Crystal record: Ti4NbRu5 (P4/m)

The starting structure is that of TiRu (Pm-3m), with 1/5 of the Ti replaced by Nb in one ordered arrangement.

How was it computed?
Structure relaxed by PBEsol in a DFT program. Relaxed separately: the machine-learned potential MACE-MPA-0.

Computing times, on virtual CPUs of a shared Intel Xeon (Granite Rapids) server
Method | k-points | One run
PBEsol | 5×5×10 | 68 s on 1 CPU
r2SCAN+rVV10 | 5×5×10 | 71 s on 1 CPU
MACE-MPA-0 | n/a | under 1 s on 1 CPU
One run is the wall time to compute the 10-atom cell from scratch, at fixed geometry with those k-points, plus any analysis of its bands, orbitals and charges, which differs between methods.

The density of states is a broadened average over interpolated bands, and can be 20% or more from the value at the Fermi level itself. The orbitals' densities at the program's own Fermi level add up to more than the PBEsol density of states. Two such values in three are over 10% too low, and some by half.

Where are the atoms?
data_Ti4NbRu5
_symmetry_space_group_name_H-M 'P4/m'
_symmetry_Int_Tables_number 83
_cell_length_a 6.858
_cell_length_b 6.858
_cell_length_c 3.062
_cell_angle_alpha 90
_cell_angle_beta 90
_cell_angle_gamma 90
loop_
_atom_site_label
_atom_site_fract_x
_atom_site_fract_y
_atom_site_fract_z
Ti1 0.298 0.0992 0
Nb1 0.5 0.5 0
Ru1 0.1959 0.399 0.5
Ru2 0 0 0.5

What is known of its stability?
At 0 K, PBEsol finds no imaginary vibration at the zone centre.

What does the calculation predict?
Property | Method and value
Formation energy (eV/atom) | PBEsol gives −0.648, MACE-MPA-0 gives −0.654
Volume per atom (Å³) | PBEsol gives 14.40, MACE-MPA-0 gives 14.85
Bulk modulus (GPa) | PBEsol gives 239, MACE-MPA-0 gives 223
Density of states at E_F (states/eV per atom) | PBEsol gives 0.35
Shear modulus (GPa) | PBEsol gives 112, MACE-MPA-0 gives 82
Highest phonon at Γ (cm⁻¹) | PBEsol gives 317, MACE-MPA-0 gives 300

It has no band gap in PBEsol, and the states at the Fermi level are mainly Ti d and Ru d.